Relaxed structures: Nb4N5

A uniaxial stress strained Nb4N5 along [100]. Positive strain is tensile. The atoms and the rest of the lattice relaxed, so that the only stress is the imposed one.

Nb4N5 (I4/m), -0.75% uniaxial strain along [100], relaxed in r2SCAN:
{"group": "C2/m", "cell": {"a": 9.691, "b": 4.284, "c": 6.831, "beta": 134.66}, "sites": [["N", "2a", 0, 0, 0], ["N", "4i", 0.0926, 0.5, 0.3997], ["N", "4i", 0.192, 0, 0.7848], ["Nb", "4i", 0.105, 0, 0.3888], ["Nb", "4i", 0.2163, 0.5, 0.8213]]}

Nb4N5 (I4/m), -0.75% uniaxial strain along [100], relaxed in PBEsol:
{"group": "C2/m", "cell": {"a": 9.614, "b": 4.265, "c": 6.778, "beta": 134.64}, "sites": [["N", "2a", 0, 0, 0], ["N", "4i", 0.0924, 0.5, 0.3969], ["N", "4i", 0.1946, 0, 0.7872], ["Nb", "4i", 0.1044, 0, 0.3896], ["Nb", "4i", 0.2148, 0.5, 0.8193]]}

Nb4N5 (I4/m), -0.75% uniaxial strain along [100], relaxed in HSEsol:
{"group": "C2/m", "cell": {"a": 9.569, "b": 4.242, "c": 6.745, "beta": 134.65}, "sites": [["N", "2a", 0, 0, 0], ["N", "4i", 0.0918, 0.5, 0.3981], ["N", "4i", 0.1929, 0, 0.7847], ["Nb", "4i", 0.105, 0, 0.3892], ["Nb", "4i", 0.2158, 0.5, 0.8211]]}

Nb4N5 (I4/m), +0.75% uniaxial strain along [100], relaxed in r2SCAN:
{"group": "C2/m", "cell": {"a": 9.752, "b": 4.272, "c": 6.873, "beta": 134.68}, "sites": [["N", "2a", 0, 0, 0], ["N", "4i", 0.0931, 0.5, 0.4014], ["N", "4i", 0.1908, 0, 0.7841], ["Nb", "4i", 0.1049, 0, 0.388], ["Nb", "4i", 0.2172, 0.5, 0.822]]}

Nb4N5 (I4/m), +0.75% uniaxial strain along [100], relaxed in PBEsol:
{"group": "C2/m", "cell": {"a": 9.673, "b": 4.255, "c": 6.819, "beta": 134.66}, "sites": [["N", "2a", 0, 0, 0], ["N", "4i", 0.0928, 0.5, 0.3986], ["N", "4i", 0.1934, 0, 0.7864], ["Nb", "4i", 0.1044, 0, 0.389], ["Nb", "4i", 0.2156, 0.5, 0.82]]}

Nb4N5 (I4/m), +0.75% uniaxial strain along [100], relaxed in HSEsol:
{"group": "C2/m", "cell": {"a": 9.628, "b": 4.231, "c": 6.786, "beta": 134.67}, "sites": [["N", "2a", 0, 0, 0], ["N", "4i", 0.0923, 0.5, 0.3998], ["N", "4i", 0.1917, 0, 0.784], ["Nb", "4i", 0.105, 0, 0.3886], ["Nb", "4i", 0.2167, 0.5, 0.8217]]}

Nb4N5 (I4/m), +1.5% uniaxial strain along [100], relaxed in r2SCAN:
{"group": "C2/m", "cell": {"a": 9.772, "b": 4.266, "c": 6.864, "beta": 134.37}, "sites": [["N", "2a", 0, 0, 0], ["N", "4i", 0.0932, 0.5, 0.4018], ["N", "4i", 0.1898, 0, 0.7835], ["Nb", "4i", 0.105, 0, 0.388], ["Nb", "4i", 0.2179, 0.5, 0.8225]]}

Nb4N5 (I4/m), +1.5% uniaxial strain along [100], relaxed in PBEsol:
{"group": "C2/m", "cell": {"a": 9.69, "b": 4.25, "c": 6.809, "beta": 134.33}, "sites": [["N", "2a", 0, 0, 0], ["N", "4i", 0.0929, 0.5, 0.399], ["N", "4i", 0.1924, 0, 0.7857], ["Nb", "4i", 0.1044, 0, 0.3888], ["Nb", "4i", 0.2161, 0.5, 0.8205]]}

Nb4N5 (I4/m), +1.5% uniaxial strain along [100], relaxed in HSEsol:
{"group": "C2/m", "cell": {"a": 9.647, "b": 4.226, "c": 6.778, "beta": 134.35}, "sites": [["N", "2a", 0, 0, 0], ["N", "4i", 0.0924, 0.5, 0.4003], ["N", "4i", 0.1906, 0, 0.7833], ["Nb", "4i", 0.105, 0, 0.3884], ["Nb", "4i", 0.2173, 0.5, 0.8223]]}

Nb4N5 (I4/m), +1.5% uniaxial strain along [100], relaxed in HSE06:
{"group": "C2/m", "cell": {"a": 9.704, "b": 4.245, "c": 6.816, "beta": 134.37}, "sites": [["N", "2a", 0, 0, 0], ["N", "4i", 0.0926, 0.5, 0.401], ["N", "4i", 0.1901, 0, 0.7829], ["Nb", "4i", 0.1051, 0, 0.3882], ["Nb", "4i", 0.2179, 0.5, 0.8228]]}

Nb4N5 (I4/m), +1.5% uniaxial strain along [100], other dimensions held, relaxed in r2SCAN:
{"group": "C2/m", "cell": {"a": 9.807, "b": 4.278, "c": 6.883, "beta": 134.57}, "sites": [["N", "2a", 0, 0, 0], ["N", "4i", 0.0933, 0.5, 0.402], ["N", "4i", 0.1896, 0, 0.7835], ["Nb", "4i", 0.1052, 0, 0.3885], ["Nb", "4i", 0.2182, 0.5, 0.8225]]}

Nb4N5 (I4/m), +1.5% uniaxial strain along [100], other dimensions held, relaxed in PBEsol:
{"group": "C2/m", "cell": {"a": 9.731, "b": 4.26, "c": 6.829, "beta": 134.57}, "sites": [["N", "2a", 0, 0, 0], ["N", "4i", 0.0928, 0.5, 0.3992], ["N", "4i", 0.192, 0, 0.7856], ["Nb", "4i", 0.1047, 0, 0.3893], ["Nb", "4i", 0.2165, 0.5, 0.8205]]}

Nb4N5 (I4/m), +1.5% uniaxial strain along [100], other dimensions held, relaxed in HSEsol:
{"group": "C2/m", "cell": {"a": 9.684, "b": 4.237, "c": 6.796, "beta": 134.57}, "sites": [["N", "2a", 0, 0, 0], ["N", "4i", 0.0924, 0.5, 0.4004], ["N", "4i", 0.1903, 0, 0.7833], ["Nb", "4i", 0.1053, 0, 0.3889], ["Nb", "4i", 0.2176, 0.5, 0.8223]]}
